Relaxed structures: Hf3Ir2Au3

One point defect at a time was put into Hf3Ir2Au3: Ir vacancy; Hf-on-Ir antisite. The perfect cell has 24 atoms. Its lattice was held, and the atoms relaxed.

Hf3Ir2Au3 (P-62m), relaxed in r2SCAN:
{"group": "P-62m", "cell": {"a": 7.305, "c": 3.162}, "sites": [["Au", "3g", 0, 0.773, 0.5], ["Hf", "3f", 0, 0.4081, 0], ["Ir", "2d", "1/3", "2/3", 0.5]]}

Hf3Ir2Au3 (P-62m), relaxed in PBEsol:
{"group": "P-62m", "cell": {"a": 7.245, "c": 3.147}, "sites": [["Au", "3g", 0, 0.772, 0.5], ["Hf", "3f", 0, 0.406, 0], ["Ir", "2d", "1/3", "2/3", 0.5]]}

Hf3Ir2Au3 (P-62m), relaxed in r2SCAN+D3(BJ):
{"group": "P-62m", "cell": {"a": 7.271, "c": 3.147}, "sites": [["Au", "3g", 0, 0.7729, 0.5], ["Hf", "3f", 0, 0.4071, 0], ["Ir", "2d", "1/3", "2/3", 0.5]]}

A neutral Ir vacancy in Hf3Ir2Au3 (P-62m), 24-atom cell, relaxed in r2SCAN:
{"group": "P-6", "cell": {"a": 7.305, "c": 9.486}, "sites": [["Au", "3j", 0.2519, 0.0299, 0], ["Au", "6l", 0.0026, 0.2274, 0.3297], ["Hf", "3k", 0.0072, 0.5998, 0.5], ["Hf", "6l", 0.428, 0.4163, 0.1667], ["Ir", "1c", "1/3", "2/3", 0], ["Ir", "2h", "1/3", "2/3", 0.3251], ["Ir", "2i", "2/3", "1/3", 0.3395]]}

A neutral Ir vacancy in Hf3Ir2Au3 (P-62m), 24-atom cell, relaxed in PBEsol:
{"group": "P-6", "cell": {"a": 7.245, "c": 9.442}, "sites": [["Au", "3j", 0.2475, 0.0229, 0], ["Au", "6l", 0.0022, 0.2283, 0.329], ["Hf", "3k", 0.009, 0.6024, 0.5], ["Hf", "6l", 0.4263, 0.4129, 0.1659], ["Ir", "1c", "1/3", "2/3", 0], ["Ir", "2h", "1/3", "2/3", 0.3236], ["Ir", "2i", "2/3", "1/3", 0.3406]]}

A neutral Ir vacancy in Hf3Ir2Au3 (P-62m), 24-atom cell, relaxed in r2SCAN+D3(BJ):
{"group": "P-6", "cell": {"a": 7.271, "c": 9.44}, "sites": [["Au", "3j", 0.2502, 0.0279, 0], ["Au", "6l", 0.0025, 0.2274, 0.3296], ["Hf", "3k", 0.0077, 0.6011, 0.5], ["Hf", "6l", 0.4275, 0.4149, 0.1663], ["Ir", "1c", "1/3", "2/3", 0], ["Ir", "2h", "1/3", "2/3", 0.3248], ["Ir", "2i", "2/3", "1/3", 0.3398]]}

A neutral Hf-on-Ir antisite in Hf3Ir2Au3 (P-62m), 24-atom cell, relaxed in r2SCAN:
{"group": "P-6", "cell": {"a": 7.305, "c": 9.486}, "sites": [["Au", "3j", 0.2456, 0.0241, 0], ["Au", "6l", 0.2335, 0.0092, 0.3433], ["Hf", "1e", "2/3", "1/3", 0], ["Hf", "3k", 0.4454, 0.4155, 0.5], ["Hf", "6l", 0.039, 0.6453, 0.1768], ["Ir", "1c", "1/3", "2/3", 0], ["Ir", "2h", "1/3", "2/3", 0.3495], ["Ir", "2i", "2/3", "1/3", 0.2853]]}

A neutral Hf-on-Ir antisite in Hf3Ir2Au3 (P-62m), 24-atom cell, relaxed in PBEsol:
{"group": "P-6", "cell": {"a": 7.245, "c": 9.442}, "sites": [["Au", "3j", 0.2435, 0.0216, 0], ["Au", "6l", 0.2338, 0.0078, 0.3431], ["Hf", "1e", "2/3", "1/3", 0], ["Hf", "3k", 0.442, 0.4112, 0.5], ["Hf", "6l", 0.0382, 0.6434, 0.1765], ["Ir", "1c", "1/3", "2/3", 0], ["Ir", "2h", "1/3", "2/3", 0.3504], ["Ir", "2i", "2/3", "1/3", 0.2869]]}

A neutral Hf-on-Ir antisite in Hf3Ir2Au3 (P-62m), 24-atom cell, relaxed in r2SCAN+D3(BJ):
{"group": "P-6", "cell": {"a": 7.271, "c": 9.44}, "sites": [["Au", "3j", 0.2448, 0.0233, 0], ["Au", "6l", 0.2332, 0.0085, 0.3432], ["Hf", "1e", "2/3", "1/3", 0], ["Hf", "3k", 0.4438, 0.4141, 0.5], ["Hf", "6l", 0.0381, 0.6446, 0.1765], ["Ir", "1c", "1/3", "2/3", 0], ["Ir", "2h", "1/3", "2/3", 0.3493], ["Ir", "2i", "2/3", "1/3", 0.2862]]}
